Relaxed structures: GaSF

Sheets with different numbers of (010) layers were taken from layered GaSF, stacked as in the bulk. Indices refer to the conventional cell of the ordered crystal (Pnnm). Each sheet stands free in vacuum, and its atoms and in-plane lattice relaxed.

A sheet of GaSF (Pnnm), 1 layer, relaxed in HSE06+D3 (VASP):
6
Lattice="5.0935 0 0 0 3.6277 0 0 0 17.1837" pbc="T T F"
F 4.103 0 6.456
S 1.602 1.814 7.463
Ga 0.223 0 7.724
Ga 2.77 1.814 9.459
S 4.148 0 9.721
F 1.556 1.814 10.728

A sheet of GaSF (Pnnm), 1 layer, relaxed in rVV10 (our DFT code):
6
Lattice="5.0583 0 0 0 3.6692 0 0 0 17.1837" pbc="T T F"
F 4.011 0 6.481
S 1.635 1.835 7.399
Ga 0.24 0 7.726
Ga 2.769 1.835 9.458
S 4.165 0 9.785
F 1.482 1.835 10.702

A sheet of GaSF (Pnnm), 1 layer, relaxed in r2SCAN+D3(BJ) (our DFT code):
6
Lattice="5.0291 0 0 0 3.6162 0 0 0 17.1837" pbc="T T F"
F 4.026 0 6.484
S 1.601 1.808 7.441
Ga 0.225 0 7.734
Ga 2.74 1.808 9.449
S 4.116 0 9.743
F 1.511 1.808 10.699

A sheet of GaSF (Pnnm), 2 layers, relaxed in HSE06+D3 (VASP):
12
Lattice="5.0906 0 0 0 3.6295 0 0 0 22.8997" pbc="T T F"
F 4.062 0 6.358
S 1.559 1.815 7.393
Ga 0.178 0 7.632
Ga 2.733 1.815 9.393
S 4.101 0 9.631
F 1.453 1.815 10.616
F 3.637 1.815 12.283
S 0.99 0 13.268
Ga 2.357 1.815 13.506
Ga 4.913 0 15.267
S 3.531 1.815 15.506
F 1.028 0 16.542

A sheet of GaSF (Pnnm), 2 layers, relaxed in rVV10 (our DFT code):
12
Lattice="5.0678 0 0 0 3.6792 0 0 0 22.8997" pbc="T T F"
F 4.047 0 6.442
S 1.655 1.84 7.403
Ga 0.255 0 7.696
Ga 2.801 1.84 9.468
S 4.183 0 9.758
F 1.432 1.84 10.655
F 3.636 1.84 12.245
S 0.885 0 13.142
Ga 2.267 1.84 13.432
Ga 4.813 0 15.203
S 3.413 1.84 15.497
F 1.021 0 16.457

A sheet of GaSF (Pnnm), 2 layers, relaxed in r2SCAN+D3(BJ) (our DFT code):
12
Lattice="5.026 0 0 0 3.6266 0 0 0 22.8997" pbc="T T F"
F 4.041 0 6.454
S 1.608 1.813 7.463
Ga 0.228 0 7.717
Ga 2.751 1.813 9.481
S 4.114 0 9.728
F 1.437 1.813 10.669
F 3.589 1.813 12.231
S 0.912 0 13.171
Ga 2.275 1.813 13.419
Ga 4.798 0 15.183
S 3.418 1.813 15.436
F 0.985 0 16.445

A sheet of GaSF (Pnnm), 3 layers, relaxed in HSE06+D3 (VASP):
18
Lattice="5.0952 0 0 0 3.6299 0 0 0 28.6156" pbc="T T F"
F 4.095 0 6.313
S 1.582 1.815 7.357
Ga 0.2 0 7.593
Ga 2.757 1.815 9.356
S 4.124 0 9.59
F 1.47 1.815 10.574
F 3.643 1.815 12.201
S 0.987 0 13.198
Ga 2.355 1.815 13.417
Ga 4.903 0 15.199
S 3.535 1.815 15.418
F 1.096 0 16.414
F 4.018 0 18.042
S 1.577 1.815 19.026
Ga 0.21 0 19.259
Ga 2.748 1.815 21.023
S 4.13 0 21.259
F 1.547 1.815 22.302

A sheet of GaSF (Pnnm), 3 layers, relaxed in rVV10 (our DFT code):
18
Lattice="5.07 0 0 0 3.6828 0 0 0 28.6156" pbc="T T F"
F 4.047 0 6.424
S 1.651 1.841 7.391
Ga 0.25 0 7.681
Ga 2.797 1.841 9.457
S 4.179 0 9.742
F 1.427 1.841 10.644
F 3.628 1.841 12.216
S 0.872 0 13.143
Ga 2.258 1.841 13.401
Ga 4.793 0 15.215
S 3.407 1.841 15.472
F 1.093 0 16.4
F 3.962 0 17.972
S 1.644 1.841 18.874
Ga 0.262 0 19.159
Ga 2.785 1.841 20.935
S 4.186 0 21.224
F 1.512 1.841 22.192

A sheet of GaSF (Pnnm), 3 layers, relaxed in r2SCAN+D3(BJ) (our DFT code):
18
Lattice="5.0244 0 0 0 3.6309 0 0 0 28.6156" pbc="T T F"
F 4.037 0 6.46
S 1.602 1.815 7.475
Ga 0.223 0 7.724
Ga 2.746 1.815 9.493
S 4.107 0 9.735
F 1.432 1.815 10.682
F 3.589 1.815 12.217
S 0.91 0 13.19
Ga 2.274 1.815 13.403
Ga 4.787 0 15.213
S 3.422 1.815 15.425
F 1.077 0 16.399
F 3.944 0 17.934
S 1.595 1.815 18.881
Ga 0.234 0 19.122
Ga 2.736 1.815 20.892
S 4.114 0 21.14
F 1.524 1.815 22.156

A sheet of GaSF (Pnnm), 4 layers, relaxed in HSE06+D3 (VASP):
24
Lattice="5.1045 0 0 0 3.6324 0 0 0 34.3316" pbc="T T F"
F 4.108 0 6.323
S 1.585 1.816 7.368
Ga 0.204 0 7.603
Ga 2.765 1.816 9.364
S 4.13 0 9.596
F 1.471 1.816 10.576
F 3.641 1.816 12.181
S 0.979 0 13.174
Ga 2.346 1.816 13.389
Ga 4.897 0 15.171
S 3.531 1.816 15.386
F 1.089 0 16.379
F 4.015 0 17.952
S 1.573 1.816 18.946
Ga 0.207 0 19.161
Ga 2.759 1.816 20.942
S 4.125 0 21.158
F 1.463 1.816 22.151
F 3.633 1.816 23.756
S 0.974 0 24.735
Ga 2.34 1.816 24.967
Ga 4.901 0 26.728
S 3.52 1.816 26.964
F 0.996 0 28.008

A sheet of GaSF (Pnnm), 4 layers, relaxed in rVV10 (our DFT code):
24
Lattice="5.0703 0 0 0 3.6844 0 0 0 34.3316" pbc="T T F"
F 4.046 0 6.405
S 1.648 1.842 7.374
Ga 0.248 0 7.662
Ga 2.795 1.842 9.439
S 4.177 0 9.723
F 1.426 1.842 10.627
F 3.629 1.842 12.198
S 0.876 0 13.131
Ga 2.263 1.842 13.386
Ga 4.798 0 15.204
S 3.411 1.842 15.457
F 1.099 0 16.389
F 3.971 0 17.943
S 1.659 1.842 18.875
Ga 0.272 0 19.128
Ga 2.808 1.842 20.946
S 4.195 0 21.2
F 1.441 1.842 22.134
F 3.644 1.842 23.705
S 0.894 0 24.609
Ga 2.275 1.842 24.893
Ga 4.822 0 26.669
S 3.422 1.842 26.958
F 1.024 0 27.927

A sheet of GaSF (Pnnm), 4 layers, relaxed in r2SCAN+D3(BJ) (our DFT code):
24
Lattice="5.0219 0 0 0 3.6328 0 0 0 34.3316" pbc="T T F"
F 4.034 0 6.456
S 1.602 1.816 7.471
Ga 0.224 0 7.719
Ga 2.745 1.816 9.49
S 4.106 0 9.731
F 1.432 1.816 10.679
F 3.59 1.816 12.216
S 0.913 0 13.195
Ga 2.277 1.816 13.404
Ga 4.788 0 15.219
S 3.424 1.816 15.427
F 1.08 0 16.408
F 3.942 0 17.924
S 1.598 1.816 18.904
Ga 0.234 0 19.112
Ga 2.745 1.816 20.927
S 4.109 0 21.136
F 1.432 1.816 22.116
F 3.59 1.816 23.652
S 0.916 0 24.6
Ga 2.276 1.816 24.842
Ga 4.798 0 26.613
S 3.42 1.816 26.861
F 0.988 0 27.876
